Relaxed structures: ScPtCuSn

In ScPtCuSn, a fraction x of the Pt atoms was replaced by Ni. Every composition used one cell of 16 atoms with 4 of these sites, and the atoms and the lattice relaxed.

ScPtCuSn (F-43m), relaxed in mBEEF (VASP):
{"group": "F-43m", "cell": {"a": 6.443}, "sites": [["Cu", "4d", 0.25, 0.25, 0.75], ["Pt", "4c", 0.25, 0.25, 0.25], ["Sc", "4a", 0, 0, 0], ["Sn", "4b", 0, 0, 0.5]]}

Sc4NiPt3Cu4Sn4 (P-43m), relaxed in PBEsol (VASP):
{"group": "P-43m", "cell": {"a": 6.392}, "sites": [["Cu", "1a", 0, 0, 0], ["Cu", "3c", 0, 0.5, 0.5], ["Ni", "1b", 0.5, 0.5, 0.5], ["Pt", "3d", 0, 0, 0.5], ["Sc", "4e", 0.2525, 0.2525, 0.2525], ["Sn", "4e", 0.257, 0.257, 0.743]]}

Sc2NiPtCu2Sn2 (P-4m2), relaxed in r2SCAN (VASP):
{"group": "P-4m2", "cell": {"a": 4.463, "c": 6.545}, "sites": [["Cu", "1b", 0.5, 0.5, 0], ["Cu", "1d", 0, 0, 0.5], ["Ni", "1c", 0.5, 0.5, 0.5], ["Pt", "1a", 0, 0, 0], ["Sc", "2g", 0, 0.5, 0.2557], ["Sn", "2g", 0, 0.5, 0.7367]]}

Sc2NiPtCu2Sn2 (P-4m2), relaxed in PBEsol (VASP):
{"group": "P-4m2", "cell": {"a": 4.428, "c": 6.512}, "sites": [["Cu", "1b", 0.5, 0.5, 0], ["Cu", "1d", 0, 0, 0.5], ["Ni", "1c", 0.5, 0.5, 0.5], ["Pt", "1a", 0, 0, 0], ["Sc", "2g", 0, 0.5, 0.256], ["Sn", "2g", 0, 0.5, 0.7367]]}

Sc2NiPtCu2Sn2 (P-4m2), relaxed in LAK (VASP):
{"group": "P-4m2", "cell": {"a": 4.521, "c": 6.633}, "sites": [["Cu", "1b", 0.5, 0.5, 0], ["Cu", "1d", 0, 0, 0.5], ["Ni", "1c", 0.5, 0.5, 0.5], ["Pt", "1a", 0, 0, 0], ["Sc", "2g", 0, 0.5, 0.2548], ["Sn", "2g", 0, 0.5, 0.7377]]}

Sc2NiPtCu2Sn2 (P-4m2), relaxed in mBEEF (VASP):
{"group": "P-4m2", "cell": {"a": 4.486, "c": 6.411}, "sites": [["Cu", "1b", 0.5, 0.5, 0], ["Cu", "1d", 0, 0, 0.5], ["Ni", "1c", 0.5, 0.5, 0.5], ["Pt", "1a", 0, 0, 0], ["Sc", "2g", 0, 0.5, 0.2554], ["Sn", "2g", 0, 0.5, 0.7393]]}

Sc4Ni3PtCu4Sn4 (P-43m), relaxed in PBEsol (VASP):
{"group": "P-43m", "cell": {"a": 6.298}, "sites": [["Cu", "1b", 0.5, 0.5, 0.5], ["Cu", "3d", 0, 0, 0.5], ["Ni", "3c", 0, 0.5, 0.5], ["Pt", "1a", 0, 0, 0], ["Sc", "4e", 0.2527, 0.2527, 0.7473], ["Sn", "4e", 0.2557, 0.2557, 0.2557]]}

ScNiCuSn (F-43m), relaxed in PBEsol (VASP):
{"group": "F-43m", "cell": {"a": 6.247}, "sites": [["Cu", "4d", 0.25, 0.25, 0.75], ["Ni", "4c", 0.25, 0.25, 0.25], ["Sc", "4a", 0, 0, 0], ["Sn", "4b", 0, 0, 0.5]]}

ScNiCuSn (F-43m), relaxed in LAK (VASP):
{"group": "F-43m", "cell": {"a": 6.379}, "sites": [["Cu", "4d", 0.25, 0.25, 0.75], ["Ni", "4c", 0.25, 0.25, 0.25], ["Sc", "4a", 0, 0, 0], ["Sn", "4b", 0, 0, 0.5]]}

ScNiCuSn (F-43m), relaxed in mBEEF (VASP):
{"group": "F-43m", "cell": {"a": 6.284}, "sites": [["Cu", "4d", 0.25, 0.25, 0.75], ["Ni", "4c", 0.25, 0.25, 0.25], ["Sc", "4a", 0, 0, 0], ["Sn", "4b", 0, 0, 0.5]]}
